Relaxed structures: AlAs

Shear strain was applied to AlAs between [001] and [110]. The strain is the decrease of the right angle between them, in hundredths of a radian. Only the atoms relaxed in the strained cells.

AlAs (F-43m), +1.2% shear strain between [001] and [110], relaxed in r2SCAN (VASP):
{"group": "Cm", "cell": {"a": 6.913, "b": 4.014, "c": 4.014, "beta": 124.81}, "sites": [["Al", "2a", 0.5, 0.5, 0.0012], ["As", "2a", 0.25, 0, 0.7488]]}

AlAs (F-43m), +1.2% shear strain between [001] and [110], relaxed in PBEsol (Quantum ESPRESSO):
{"group": "Cm", "cell": {"a": 6.917, "b": 4.016, "c": 4.016, "beta": 124.81}, "sites": [["Al", "2a", 0.5, 0.5, 0.0013], ["As", "2a", 0.25, 0, 0.7487]]}

AlAs (F-43m), +1.2% shear strain between [001] and [110], relaxed in WC (GPAW):
{"group": "Cm", "cell": {"a": 6.92, "b": 4.018, "c": 4.018, "beta": 124.81}, "sites": [["Al", "2a", 0, 0, 0.9987], ["As", "2a", 0.25, 0.5, 0.2513]]}

AlAs (F-43m), +2.4% shear strain between [001] and [110], relaxed in r2SCAN (VASP):
{"group": "Cm", "cell": {"a": 6.874, "b": 4.014, "c": 4.014, "beta": 124.35}, "sites": [["Al", "2a", 0.4999, 0.5, 0.0024], ["As", "2a", 0.2501, 0, 0.7477]]}

AlAs (F-43m), +2.4% shear strain between [001] and [110], relaxed in PBEsol (Quantum ESPRESSO):
{"group": "Cm", "cell": {"a": 6.877, "b": 4.016, "c": 4.016, "beta": 124.35}, "sites": [["Al", "2a", 0.4999, 0.5, 0.0025], ["As", "2a", 0.2501, 0, 0.7475]]}

AlAs (F-43m), +2.4% shear strain between [001] and [110], relaxed in WC (GPAW):
{"group": "Cm", "cell": {"a": 6.881, "b": 4.018, "c": 4.019, "beta": 124.35}, "sites": [["Al", "2a", 0.0001, 0, 0.9975], ["As", "2a", 0.2499, 0.5, 0.2525]]}

AlAs (F-43m), +3.6% shear strain between [001] and [110], relaxed in r2SCAN (VASP):
{"group": "Cm", "cell": {"a": 6.834, "b": 4.014, "c": 4.015, "beta": 123.88}, "sites": [["Al", "2a", 0.4999, 0.5, 0.0035], ["As", "2a", 0.2501, 0, 0.7465]]}

AlAs (F-43m), +3.6% shear strain between [001] and [110], relaxed in PBEsol (Quantum ESPRESSO):
{"group": "Cm", "cell": {"a": 6.838, "b": 4.016, "c": 4.017, "beta": 123.88}, "sites": [["Al", "2a", 0.4999, 0.5, 0.0037], ["As", "2a", 0.2501, 0, 0.7463]]}

AlAs (F-43m), +3.6% shear strain between [001] and [110], relaxed in WC (GPAW):
{"group": "Cm", "cell": {"a": 6.842, "b": 4.018, "c": 4.019, "beta": 123.88}, "sites": [["Al", "2a", 0.0001, 0, 0.9963], ["As", "2a", 0.2499, 0.5, 0.2537]]}
